Computed properties of SrMgHg2In2 (P-3m1)

SrMgHg2In2 was built from SrMgAg2In2 (P-3m1) by replacing Ag by Hg.

Method
r2SCAN: meta-GGA DFT (our DFT code), gave the structure
HSE06: hybrid DFT (our DFT code), relaxed for itself
PBEsol: plane-wave DFT (our DFT code), relaxed for itself
r2SCAN+SOC: meta-GGA DFT (our DFT code), relaxed for itself

Computing times, on virtual CPUs of a shared AMD EPYC server
Method | k-points | One run
r2SCAN (our DFT code) | 9×9×5 | 37 s on 1 CPU
r2SCAN (VASP) | 9×9×5 | not given
PBEsol (our DFT code) | 9×9×5 | 26 s on 1 CPU
r2SCAN+SOC (our DFT code) | 9×9×5 | 1.8 min on 4 CPUs
MS1 (VASP) | 9×9×5 | not given
HSE06 (our DFT code) | 7×7×4 | 62 s on 4 CPUs
One run is the wall time to compute the 6-atom cell from scratch, at fixed geometry with those k-points, plus any analysis of its bands, orbitals and charges, which differs between methods.

HSE06 tends to make a metal's bands too wide and its moments too large, so a GGA is often nearer to measurement. The density of states is a broadened average over interpolated bands, and can be 20% or more from the value at the Fermi level itself.

Properties
Method | Formation energy (eV/atom) | Volume per atom (Å³) | Density of states at E_F (states/eV per atom) | Highest phonon at Γ (cm⁻¹)
r2SCAN | −0.348 | 26.18 | 0.38 | n/a
HSE06 | −0.327 | 26.74 | 0.39 | n/a
PBEsol | −0.348 | 25.40 | 0.43 | 169
r2SCAN+SOC | −0.398 | 25.88 | 0.35 | n/a

It has no band gap in r2SCAN. It has none in HSE06 either.

Stability
At 0 K, PBEsol finds it unstable against strain.

Structure
The crystal is trigonal (P-3m1). Its primitive cell in JSON:
{"lattice_angstrom": [[-2.4374, 4.2217, 0.0], [-2.4374, -4.2217, 0.0], [0.0, 0.0, 7.6326]], "species": ["Mg", "Sr", "Hg", "Hg", "In", "In"], "fractional": [[0.0, 0.0, 0.5], [0.0, 0.0, 0.0], [0.3333, 0.6667, 0.2764], [0.6667, 0.3333, 0.7236], [0.3333, 0.6667, 0.7097], [0.6667, 0.3333, 0.2903]]}